AgLiCdSiSe4 (I-4)

AgLiCdSiSe4 was derived from AgCuCdSiSe4 (I-4) by replacing Cu by Li.

PBEsol: plane-wave DFT (VASP), gave the structure
HSE06: hybrid DFT (VASP), relaxed for itself
PET-OMat-S: machine-learned potential, relaxed for itself
r2SCAN: meta-GGA DFT (VASP), relaxed for itself

Computing times, on virtual CPUs of a shared Intel Xeon server
Method | k-points | One run
PBEsol (VASP) | 6×6×6 | 2.9 min on 1 CPU
r2SCAN (VASP) | 6×6×6 | 3.8 min on 8 CPUs
PBE0 (VASP) | 3×3×3 | 2.5 min on 16 CPUs
HSE06 (VASP) | 3×3×3 | 2.8 min on 16 CPUs
PET-OMat-S | n/a | under 1 s on 1 CPU
One run is the wall time to compute the 8-atom cell from scratch, at fixed geometry with those k-points, plus any analysis of its bands, orbitals and charges, which differs between methods. Semilocal runs correct the energies, forces and stresses of PBE0 (VASP) and HSE06 (VASP) for a coarse k-mesh, and a single run's time leaves them out.

The HSE06 k-mesh is coarse, which can put its gap about 0.1 eV off.

Tetragonal, I-4 (No. 82), with a = 5.744 Å, c = 11.732 Å
Si 2c (0, 1/2, 1/4)
Li 2b (0, 0, 1/2)
Se 8g (0.214, 0.270, 0.3703)
Ag 2a (0, 0, 0)
Cd 2d (1/2, 0, 1/4)

Li has 4 Se at 2.50 Å; Cd has 4 Se at 2.66 Å; Si has 4 Se at 2.29 Å.

At 0 K, PBEsol finds no imaginary vibration at the zone centre.

Property | PBEsol | HSE06 | PET-OMat-S | r2SCAN
Band gap (eV) | 1.07 | 2.11 | n/a | 1.52
Formation energy (eV/atom) | −0.559 | −0.714 | −0.598 | n/a
Volume per atom (Å³) | 24.20 | 24.87 | 25.46 | 24.74
Bulk modulus (GPa) | 46 | n/a | 39 | n/a
Harmonic-mean electron mass (m_e) | 0.159 | 0.195 | n/a | n/a
Harmonic-mean hole mass (m_e) | 0.88 | 0.90 | n/a | n/a
Shear modulus (GPa) | 15 | n/a | 16 | n/a
Debye temperature from elasticity (K) | 204 | n/a | 213 | n/a
Highest TO phonon at Γ (cm⁻¹) | 420 | n/a | 403 | n/a

In PBEsol the gap is indirect; the valence edge is mainly Se p and Ag d. PBE0 typically makes a semiconductor's gap 0.5 eV too wide. The hybrid PBE0 in the program VASP disagrees on the band gap, giving 2.78 eV.